Relaxed structures: Sr2Ag2SeTeF2

In Sr2Ag2SeTeF2, every Sr atom was replaced by Ca or Pb. Each began in the structure of Sr2Ag2SeTeF2, and the atoms and the lattice relaxed within its symmetry.

Sr2Ag2SeTeF2 (P4mm), relaxed in PBE0 (our DFT code):
{"group": "P4mm", "cell": {"a": 4.262, "c": 9.512}, "sites": [["Ag", "2c", 0, 0.5, 0.9999], ["F", "2c", 0, 0.5, 0.4798], ["Se", "1b", 0.5, 0.5, 0.1886], ["Sr", "1a", 0, 0, 0.3366], ["Sr", "1b", 0.5, 0.5, 0.6181], ["Te", "1a", 0, 0, 0.7953]]}

Sr2Ag2SeTeF2 (P4mm), relaxed in AM05 (SIESTA):
{"group": "P4mm", "cell": {"a": 4.216, "c": 9.358}, "sites": [["Ag", "2c", 0, 0.5, 0.0011], ["F", "2c", 0, 0.5, 0.4792], ["Se", "1b", 0.5, 0.5, 0.1913], ["Sr", "1a", 0, 0, 0.3329], ["Sr", "1b", 0.5, 0.5, 0.6204], ["Te", "1a", 0, 0, 0.793]]}

Ca2Ag2SeTeF2 (P4mm), relaxed in PBE0 (our DFT code):
{"group": "P4mm", "cell": {"a": 4.096, "c": 9.421}, "sites": [["Ag", "2c", 0, 0.5, 0.0004], ["Ca", "1a", 0, 0, 0.3462], ["Ca", "1b", 0.5, 0.5, 0.6087], ["F", "2c", 0, 0.5, 0.4796], ["Se", "1b", 0.5, 0.5, 0.1998], ["Te", "1a", 0, 0, 0.7835]]}

Pb2Ag2SeTeF2 (P4mm), relaxed in PBEsol (our DFT code):
{"group": "P4mm", "cell": {"a": 4.154, "c": 9.575}, "sites": [["Ag", "2c", 0, 0.5, 0.0006], ["F", "2c", 0, 0.5, 0.4784], ["Pb", "1a", 0, 0, 0.3252], ["Pb", "1b", 0.5, 0.5, 0.6331], ["Se", "1b", 0.5, 0.5, 0.1878], ["Te", "1a", 0, 0, 0.794]]}

Pb2Ag2SeTeF2 (P4mm), relaxed in r2SCAN (our DFT code):
{"group": "P4mm", "cell": {"a": 4.2, "c": 9.736}, "sites": [["Ag", "2c", 0, 0.5, 0.0002], ["F", "2c", 0, 0.5, 0.4784], ["Pb", "1a", 0, 0, 0.33], ["Pb", "1b", 0.5, 0.5, 0.6304], ["Se", "1b", 0.5, 0.5, 0.1877], ["Te", "1a", 0, 0, 0.7928]]}

Pb2Ag2SeTeF2 (P4mm), relaxed in PBE0 (our DFT code):
{"group": "P4mm", "cell": {"a": 4.217, "c": 9.717}, "sites": [["Ag", "2c", 0, 0.5, 0], ["F", "2c", 0, 0.5, 0.4785], ["Pb", "1a", 0, 0, 0.3301], ["Pb", "1b", 0.5, 0.5, 0.632], ["Se", "1b", 0.5, 0.5, 0.1859], ["Te", "1a", 0, 0, 0.7933]]}

Pb2Ag2SeTeF2 (P4mm), relaxed in AM05 (SIESTA):
{"group": "P4mm", "cell": {"a": 4.171, "c": 9.588}, "sites": [["Ag", "2c", 0, 0.5, 0.0012], ["F", "2c", 0, 0.5, 0.4781], ["Pb", "1a", 0, 0, 0.3242], ["Pb", "1b", 0.5, 0.5, 0.6324], ["Se", "1b", 0.5, 0.5, 0.19], ["Te", "1a", 0, 0, 0.793]]}

Ca2Ag2SeTeF2 (P4mm), held on the lattice of Sr2Ag2SeTeF2, relaxed in HSE06 (our DFT code):
{"group": "P4mm", "cell": {"a": 4.263, "c": 9.52}, "sites": [["Ag", "2c", 0, 0.5, 0.0003], ["Ca", "1a", 0, 0, 0.3506], ["Ca", "1b", 0.5, 0.5, 0.6047], ["F", "2c", 0, 0.5, 0.4796], ["Se", "1b", 0.5, 0.5, 0.1953], ["Te", "1a", 0, 0, 0.7878]]}

Ca2Ag2SeTeF2 (P4mm), held on the lattice of Sr2Ag2SeTeF2, relaxed in PBEsol (our DFT code):
{"group": "P4mm", "cell": {"a": 4.209, "c": 9.304}, "sites": [["Ag", "2c", 0, 0.5, 0.0018], ["Ca", "1a", 0, 0, 0.3466], ["Ca", "1b", 0.5, 0.5, 0.6053], ["F", "2c", 0, 0.5, 0.4789], ["Se", "1b", 0.5, 0.5, 0.1968], ["Te", "1a", 0, 0, 0.7882]]}

Ca2Ag2SeTeF2 (P4mm), held on the lattice of Sr2Ag2SeTeF2, relaxed in r2SCAN (our DFT code):
{"group": "P4mm", "cell": {"a": 4.246, "c": 9.516}, "sites": [["Ag", "2c", 0, 0.5, 0.0006], ["Ca", "1a", 0, 0, 0.3506], ["Ca", "1b", 0.5, 0.5, 0.6031], ["F", "2c", 0, 0.5, 0.4795], ["Se", "1b", 0.5, 0.5, 0.1981], ["Te", "1a", 0, 0, 0.7863]]}

Ca2Ag2SeTeF2 (P4mm), held on the lattice of Sr2Ag2SeTeF2, relaxed in PBE0 (our DFT code):
{"group": "P4mm", "cell": {"a": 4.262, "c": 9.512}, "sites": [["Ag", "2c", 0, 0.5, 0.0003], ["Ca", "1a", 0, 0, 0.3506], ["Ca", "1b", 0.5, 0.5, 0.6045], ["F", "2c", 0, 0.5, 0.4796], ["Se", "1b", 0.5, 0.5, 0.1955], ["Te", "1a", 0, 0, 0.7877]]}
